Relaxed structures: CaZnSbH

In CaZnSbH, a fraction x of the Sb atoms was replaced by Bi. Every composition used one cell of 12 atoms with 3 of these sites, and the atoms and the lattice relaxed.

CaZnSbH (P3m1), relaxed in MS0 (VASP):
{"group": "P3m1", "cell": {"a": 4.316, "c": 4.861}, "sites": [["Ca", "1a", 0, 0, 0.9968], ["H", "1b", "1/3", "2/3", 0.0507], ["Sb", "1c", "2/3", "1/3", 0.5497], ["Zn", "1b", "1/3", "2/3", 0.3962]]}

Ca3Zn3BiSb2H3 (R3), relaxed in PBEsol (our DFT code):
{"group": "R3", "cell": {"a": 7.503, "c": 14.228}, "sites": [["Bi", "3a", 0, 0, 0.8115], ["Ca", "9b", 0.002, 0.3406, 0.6648], ["H", "9b", 0.0036, 0.669, 0.321], ["Sb", "3a", 0, 0, 0.1482], ["Sb", "3a", 0, 0, 0.4797], ["Zn", "9b", 0.0072, 0.6722, 0.2033]]}

Ca3Zn3BiSb2H3 (R3), relaxed in MS0 (VASP):
{"group": "R3", "cell": {"a": 7.524, "c": 14.706}, "sites": [["Bi", "3a", 0, 0, 0.8144], ["Ca", "9b", 0.0019, 0.3396, 0.6665], ["H", "9b", 0.0037, 0.6689, 0.3168], ["Sb", "3a", 0, 0, 0.1507], ["Sb", "3a", 0, 0, 0.4827], ["Zn", "9b", 0.0068, 0.6722, 0.203]]}

Ca3Zn3BiSb2H3 (R3), relaxed in LDA (CP2K):
{"group": "R3", "cell": {"a": 7.432, "c": 14.035}, "sites": [["Bi", "3a", 0, 0, 0.1449], ["Ca", "9b", 0.0019, 0.3399, 0.9972], ["H", "9b", 0.0031, 0.6689, 0.6548], ["Sb", "3a", 0, 0, 0.4804], ["Sb", "3a", 0, 0, 0.8123], ["Zn", "9b", 0.0071, 0.6723, 0.5377]]}

Ca3Zn3Bi2SbH3 (R3), relaxed in PBEsol (our DFT code):
{"group": "R3", "cell": {"a": 7.553, "c": 14.307}, "sites": [["Bi", "3a", 0, 0, 0.144], ["Bi", "3a", 0, 0, 0.479], ["Ca", "9b", 0.0078, 0.3386, 0.3303], ["H", "9b", 0.0003, 0.6698, 0.9883], ["Sb", "3a", 0, 0, 0.8138], ["Zn", "9b", 0.0017, 0.674, 0.8713]]}

CaZnBiH (P3m1), relaxed in r2SCAN (our DFT code):
{"group": "P3m1", "cell": {"a": 4.418, "c": 4.902}, "sites": [["Bi", "1c", "2/3", "1/3", 0.5603], ["Ca", "1a", 0, 0, 0.0073], ["H", "1b", "1/3", "2/3", 0.0431], ["Zn", "1b", "1/3", "2/3", 0.3827]]}

CaZnBiH (P3m1), relaxed in MS0 (VASP):
{"group": "P3m1", "cell": {"a": 4.404, "c": 4.922}, "sites": [["Bi", "1c", "2/3", "1/3", 0.4427], ["Ca", "1a", 0, 0, 0.993], ["H", "1b", "1/3", "2/3", 0.955], ["Zn", "1b", "1/3", "2/3", 0.616]]}

CaZnBiH (P3m1), relaxed in LDA (CP2K):
{"group": "P3m1", "cell": {"a": 4.344, "c": 4.729}, "sites": [["Bi", "1c", "2/3", "1/3", 0.5665], ["Ca", "1a", 0, 0, 0.0151], ["H", "1b", "1/3", "2/3", 0.0324], ["Zn", "1b", "1/3", "2/3", 0.3794]]}
